Relaxed structures: ZrTaV2Ge2

In ZrTaV2Ge2, every V atom was replaced by Ti, Nb, Mo or W. Each began in the structure of ZrTaV2Ge2, and the atoms and the lattice relaxed within its symmetry.

ZrTaV2Ge2 (P4mm), relaxed in r2SCAN-L (VASP):
{"group": "P4mm", "cell": {"a": 3.652, "c": 7.216}, "sites": [["Ge", "1a", 0, 0, 0.3801], ["Ge", "1b", 0.5, 0.5, 0.8852], ["Ta", "1b", 0.5, 0.5, 0.2743], ["V", "2c", 0, 0.5, 0.6314], ["Zr", "1a", 0, 0, 0.0003]]}

ZrTaTi2Ge2 (P4mm), relaxed in r2SCAN-L (VASP):
{"group": "P4mm", "cell": {"a": 3.73, "c": 7.393}, "sites": [["Ge", "1a", 0, 0, 0.3734], ["Ge", "1b", 0.5, 0.5, 0.893], ["Ta", "1b", 0.5, 0.5, 0.2725], ["Ti", "2c", 0, 0.5, 0.6306], ["Zr", "1a", 0, 0, 0.0026]]}

ZrTaNb2Ge2 (P4mm), relaxed in r2SCAN-L (VASP):
{"group": "P4mm", "cell": {"a": 3.804, "c": 7.417}, "sites": [["Ge", "1a", 0, 0, 0.3639], ["Ge", "1b", 0.5, 0.5, 0.9038], ["Nb", "2c", 0, 0.5, 0.6312], ["Ta", "1b", 0.5, 0.5, 0.2732], ["Zr", "1a", 0, 0, 0.9994]]}

ZrTaMo2Ge2 (P4mm), unstable to distortion according to a learned potential, relaxed in PBEsol (our DFT code):
{"group": "P4mm", "cell": {"a": 3.72, "c": 7.167}, "sites": [["Ge", "1a", 0, 0, 0.3624], ["Ge", "1b", 0.5, 0.5, 0.9056], ["Mo", "2c", 0, 0.5, 0.6316], ["Ta", "1b", 0.5, 0.5, 0.2837], ["Zr", "1a", 0, 0, 0.9878]]}

ZrTaMo2Ge2 (P4mm), unstable to distortion according to a learned potential, relaxed in r2SCAN-L (VASP):
{"group": "P4mm", "cell": {"a": 3.76, "c": 7.217}, "sites": [["Ge", "1a", 0, 0, 0.3617], ["Ge", "1b", 0.5, 0.5, 0.9062], ["Mo", "2c", 0, 0.5, 0.6313], ["Ta", "1b", 0.5, 0.5, 0.2846], ["Zr", "1a", 0, 0, 0.9876]]}

ZrTaMo2Ge2 (P4mm), unstable to distortion according to a learned potential, relaxed in HSE06 (our DFT code):
{"group": "P4mm", "cell": {"a": 3.738, "c": 7.169}, "sites": [["Ge", "1a", 0, 0, 0.3637], ["Ge", "1b", 0.5, 0.5, 0.9037], ["Mo", "2c", 0, 0.5, 0.6317], ["Ta", "1b", 0.5, 0.5, 0.2829], ["Zr", "1a", 0, 0, 0.9892]]}

ZrTaW2Ge2 (P4mm), unstable to distortion according to a learned potential, relaxed in PBEsol (our DFT code):
{"group": "P4mm", "cell": {"a": 3.745, "c": 7.144}, "sites": [["Ge", "1a", 0, 0, 0.3602], ["Ge", "1b", 0.5, 0.5, 0.9072], ["Ta", "1b", 0.5, 0.5, 0.2866], ["W", "2c", 0, 0.5, 0.6313], ["Zr", "1a", 0, 0, 0.986]]}

ZrTaW2Ge2 (P4mm), unstable to distortion according to a learned potential, relaxed in r2SCAN-L (VASP):
{"group": "P4mm", "cell": {"a": 3.787, "c": 7.171}, "sites": [["Ge", "1a", 0, 0, 0.3603], ["Ge", "1b", 0.5, 0.5, 0.9071], ["Ta", "1b", 0.5, 0.5, 0.2877], ["W", "2c", 0, 0.5, 0.631], ["Zr", "1a", 0, 0, 0.9857]]}

ZrTaW2Ge2 (P4mm), unstable to distortion according to a learned potential, relaxed in HSE06 (our DFT code):
{"group": "P4mm", "cell": {"a": 3.764, "c": 7.146}, "sites": [["Ge", "1a", 0, 0, 0.3618], ["Ge", "1b", 0.5, 0.5, 0.9052], ["Ta", "1b", 0.5, 0.5, 0.2856], ["W", "2c", 0, 0.5, 0.6314], ["Zr", "1a", 0, 0, 0.9874]]}

ZrTaW2Ge2 (P4mm), held on the lattice of ZrTaV2Ge2, relaxed in r2SCAN (our DFT code):
{"group": "P4mm", "cell": {"a": 3.643, "c": 7.208}, "sites": [["Ge", "1a", 0, 0, 0.3602], ["Ge", "1b", 0.5, 0.5, 0.9068], ["Ta", "1b", 0.5, 0.5, 0.282], ["W", "2c", 0, 0.5, 0.6318], ["Zr", "1a", 0, 0, 0.99]]}

ZrTaW2Ge2 (P4mm), held on the lattice of ZrTaV2Ge2, relaxed in PBEsol (our DFT code):
{"group": "P4mm", "cell": {"a": 3.618, "c": 7.159}, "sites": [["Ge", "1a", 0, 0, 0.3596], ["Ge", "1b", 0.5, 0.5, 0.9078], ["Ta", "1b", 0.5, 0.5, 0.2815], ["W", "2c", 0, 0.5, 0.6321], ["Zr", "1a", 0, 0, 0.9897]]}

ZrTaW2Ge2 (P4mm), held on the lattice of ZrTaV2Ge2, relaxed in r2SCAN-L (VASP):
{"group": "P4mm", "cell": {"a": 3.652, "c": 7.216}, "sites": [["Ge", "1a", 0, 0, 0.3594], ["Ge", "1b", 0.5, 0.5, 0.9077], ["Ta", "1b", 0.5, 0.5, 0.2821], ["W", "2c", 0, 0.5, 0.6319], ["Zr", "1a", 0, 0, 0.9897]]}

ZrTaW2Ge2 (P4mm), held on the lattice of ZrTaV2Ge2, relaxed in HSE06 (our DFT code):
{"group": "P4mm", "cell": {"a": 3.627, "c": 7.205}, "sites": [["Ge", "1a", 0, 0, 0.3608], ["Ge", "1b", 0.5, 0.5, 0.906], ["Ta", "1b", 0.5, 0.5, 0.2807], ["W", "2c", 0, 0.5, 0.6321], ["Zr", "1a", 0, 0, 0.9911]]}
